Cubic Ni3NF12 from first principles

The starting structure is that of Cu3PF12 (Im-3m), with Cu replaced by Ni, and P replaced by N.

Method
VASP relaxed the atoms and the lattice in PBE+U, with PBE PAW potentials (N, F, Ni_pv), a 520 eV cutoff, Gaussian smearing of 0.05 eV, U = 6.2 eV on Ni d and 4×4×4 k-points along the computed cell's own vectors. r2SCAN was run once at that geometry, with no U, from the same starting spins. The spins are collinear and spin–orbit coupling is left out, so no moment has an orbital part. An atom's moment is the part within a sphere round it, so the atoms' moments needn't add up to the cell's. In a test, such moments on V to Ni lay typically 0.2 to 0.4 μB from measured ordered moments. In a test, a search of spin orders like the one below ended with antiparallel spins for three in four known antiferromagnets, and with parallel ones for seven in eight ferromagnets.

Computing times, on virtual CPUs of a shared server
Method | k-points | Work | Runs | Total CPU time
PBE+U (VASP) | 4×4×4 | 1 cell of 16 atoms, relaxed | 8 | 6.2 h
r2SCAN (VASP) | 4×4×4 | 1 cell of 16 atoms, fixed geometry | 1 | 25 min
A total includes any relaxation, mostly from another method's geometry, and further runs for band edges, spin states, other properties or references, whose cells and meshes can differ.

A machine-learned potential finds that the relaxed structure, once disturbed, distorts and gains about 113 meV per atom or more. In a metal, r2SCAN tends to overstate moments. The PBE+U formation energy is against the pure elements, each relaxed by the same method but with no U on Ni. It includes the fitted corrections of Wang et al. (2021) that the Materials Project uses: −0.462 eV for each F and −2.541 eV for each Ni. In a test on known compounds, such values lay typically 0.05 eV per atom from measured enthalpies, and over 0.18 in one case of ten. It doesn't show whether the crystal is stable against other compounds.

Results
Net spin moment of the 16-atom cell: PBE+U gives 5.00 μB, r2SCAN gives 4.66 μB
Formation energy: PBE+U gives −1.317 eV/atom
Volume: PBE+U gives 13.66 Å³ per atom

In PBE+U the state given has parallel spins, and no gap or one of under 0.1 eV. Its spins started with sizes of 1 μB on Ni. The crystal was first relaxed from a start with parallel spins, and one other pattern of signs was then tried at that geometry. The first state is the one given. The other had antiparallel spins that don't cancel, with a net moment of 0.98 μB for this cell, and lay 89 meV per atom of Ni above it. An order that wasn't tried may lie lower. The relaxation kept the symmetry of the atoms and their starting spins. Any distortions of under 0.02 Å were then averaged out.

Structure
The crystal is cubic, Im-3m (No. 229), with a = 7.589 Å. These and the sites are of the conventional cell, and the computed one has 16 atoms.

Element | Site | Position | Spin moment in PBE+U (μB) | Spin moment in r2SCAN (μB)
N | 2a | 0, 0, 0 | 0.06 | 0.04
F | 12d | 0, 1/4, 1/2 | −0.05 | −0.01
F | 12e | 0, 0, 0.2089 | 0.01 | 0.00
Ni | 6b | 0, 0, 1/2 | 1.70 | 1.51